Crystal record: InB4N3As2 (R3m)

InB4N3As2 was built from InGa4P3As2 (R3m; itself made from GaP by substitution) by replacing P by N, then replacing Ga by B.

How was it computed?
Our DFT code relaxed the cell in r2SCAN, with our DFT code's soft PAW datasets, plane waves to 500 eV, Gaussian smearing of 0.1 eV. A copy was also relaxed with the hybrid HSE06 (our DFT code).

Computing times, on virtual CPUs of a shared AMD EPYC server
Method | k-points | One run
r2SCAN (our DFT code) | 11×11×11 | 2 min on 1 CPU
r2SCAN (our DFT code, second run) | 11×11×11 | 99 s on 1 CPU
HSE06 (our DFT code) | 10×10×10 | 63 s on 12 CPUs
HSE12 (our DFT code) | 10×10×10 | 1.7 min on 12 CPUs
One run is the wall time to compute the 10-atom cell from scratch, at fixed geometry with those k-points, plus any analysis of its bands, orbitals and charges, which differs between methods.

A machine-learned potential finds that this structure, once disturbed, distorts and gains at least 270 meV per atom. HSE06 tends to make a metal's bands too wide and its moments too large, so a GGA is often nearer to measurement. The density of states is a broadened average over interpolated bands, and can be 20% or more from the value at the Fermi level itself.

Where are the atoms?
The crystal is trigonal (R3m). Its primitive cell in fractional coordinates:
a, b, c = 3.136, 3.136, 13.025 Å; α, β, γ = 96.91°, 96.91°, 60°
N 0.5637 0.5637 0.6912
N 0.7423 0.7423 0.2268
N 0.3565 0.3565 0.0696
B 0.0099 0.0099 0.0296
B 0.6026 0.6026 0.8078
B 0.7823 0.7823 0.3468
B 0.3951 0.3951 0.1853
As 0.9574 0.9574 0.8722
As 0.1365 0.1365 0.4094
In 0.2038 0.2038 0.6114

What does the calculation predict?
Property | Method and value
Formation energy (eV/atom) | r2SCAN gives 0.071, HSE06 gives 0.136
Volume per atom (Å³) | r2SCAN gives 10.99, HSE06 gives 10.86
Density of states at E_F (states/eV per atom) | r2SCAN gives 0.05, HSE06 gives 0.03
Highest phonon at Γ (cm⁻¹) | r2SCAN gives 1128

It has no band gap in r2SCAN. It has none in HSE06 or HSE12 either. VdW-DF2 in the program VASP disagrees on the volume per atom, giving 11.90 Å³.

What is known of its stability?
At 0 K, r2SCAN finds no imaginary vibration at the zone centre, though the machine-learned potential MACE-MPA-0 finds it unstable against strain. In r2SCAN it is unstable against its elements.